Relaxed structures: SnGe4Se2Te3

In SnGe4Se2Te3, every Ge atom was replaced by Cd, Hg or Pb. Each began in the structure of SnGe4Se2Te3, and the atoms and the lattice relaxed within its symmetry.

SnGe4Se2Te3 (Cm), relaxed in r2SCAN:
{"group": "Cm", "cell": {"a": 7.796, "b": 4.15, "c": 17.018, "beta": 95.82}, "sites": [["Ge", "2a", 0.0096, 0, 0.9884], ["Ge", "2a", 0.1179, 0.5, 0.7848], ["Ge", "2a", 0.2207, 0, 0.6033], ["Ge", "2a", 0.3174, 0.5, 0.4222], ["Se", "2a", 0.3515, 0.5, 0.6876], ["Se", "2a", 0.4522, 0, 0.5055], ["Sn", "2a", 0.3973, 0, 0.2054], ["Te", "2a", 0.0665, 0, 0.3144], ["Te", "2a", 0.1579, 0.5, 0.0853], ["Te", "2a", 0.2618, 0, 0.8821]]}

SnHg4Se2Te3 (Cm), unstable to distortion according to a learned potential, relaxed in r2SCAN:
{"group": "Cm", "cell": {"a": 7.76, "b": 4.316, "c": 18.107, "beta": 95.53}, "sites": [["Hg", "2a", 0.0662, 0, 0.9945], ["Hg", "2a", 0.0742, 0.5, 0.5813], ["Hg", "2a", 0.2259, 0, 0.3806], ["Hg", "2a", 0.3121, 0.5, 0.1846], ["Se", "2a", 0.2352, 0, 0.5273], ["Se", "2a", 0.3829, 0.5, 0.3296], ["Sn", "2a", 0.3496, 0, 0.8003], ["Te", "2a", 0.0049, 0, 0.7069], ["Te", "2a", 0.2201, 0.5, 0.9087], ["Te", "2a", 0.4818, 0, 0.1073]]}

SnCd4Se2Te3 (Cm), held on the lattice of SnGe4Se2Te3, relaxed in PBEsol:
{"group": "Cm", "cell": {"a": 7.321, "b": 4.124, "c": 16.976, "beta": 97.48}, "sites": [["Cd", "2a", 0.0777, 0.5, 0.7807], ["Cd", "2a", 0.1863, 0, 0.6015], ["Cd", "2a", 0.2954, 0.5, 0.4211], ["Cd", "2a", 0.4792, 0.5, 0.9847], ["Se", "2a", 0.3815, 0.5, 0.6903], ["Se", "2a", 0.4922, 0, 0.5065], ["Sn", "2a", 0.3875, 0, 0.2027], ["Te", "2a", 0.0917, 0, 0.3136], ["Te", "2a", 0.1832, 0.5, 0.0913], ["Te", "2a", 0.2783, 0, 0.8865]]}

SnCd4Se2Te3 (Cm), held on the lattice of SnGe4Se2Te3, relaxed in r2SCAN (doubtful: the cells may differ in a second way, such as a distortion that only some of them made, so their differences needn't come from the stated change):
{"group": "Cm", "cell": {"a": 7.799, "b": 4.151, "c": 17.017, "beta": 95.81}, "sites": [["Cd", "2a", 0.0504, 0.5, 0.7881], ["Cd", "2a", 0.1842, 0, 0.6097], ["Cd", "2a", 0.3447, 0.5, 0.4258], ["Cd", "2a", 0.4574, 0.5, 0.9872], ["Se", "2a", 0.072, 0.5, 0.5046], ["Se", "2a", 0.397, 0.5, 0.6884], ["Sn", "2a", 0.3812, 0, 0.2], ["Te", "2a", 0.0652, 0, 0.3053], ["Te", "2a", 0.1455, 0.5, 0.0855], ["Te", "2a", 0.2554, 0, 0.8844]]}
